Relaxed structures: Ga6N5P

In Ga6N5P, every Ga atom was replaced by Al or In. Each began in the structure of Ga6N5P, and the atoms and the lattice relaxed within its symmetry.

Al6N5P (Cm), held on the lattice of Ga6N5P, relaxed in PBE (VASP):
{"group": "Cm", "cell": {"a": 12.336, "b": 3.331, "c": 7.94, "beta": 105.68}, "sites": [["Al", "2a", 0.0533, 0, 0.6099], ["Al", "2a", 0.0989, 0, 0.1985], ["Al", "2a", 0.2201, 0.5, 0.9489], ["Al", "2a", 0.2783, 0.5, 0.6016], ["Al", "2a", 0.4067, 0, 0.2585], ["Al", "2a", 0.4457, 0, 0.8836], ["N", "2a", 0.0903, 0.5, 0.0595], ["N", "2a", 0.1451, 0.5, 0.6938], ["N", "2a", 0.3188, 0, 0.0055], ["N", "2a", 0.4333, 0.5, 0.7485], ["N", "2a", 0.491, 0.5, 0.3361], ["P", "2a", 0.2684, 0, 0.4057]]}
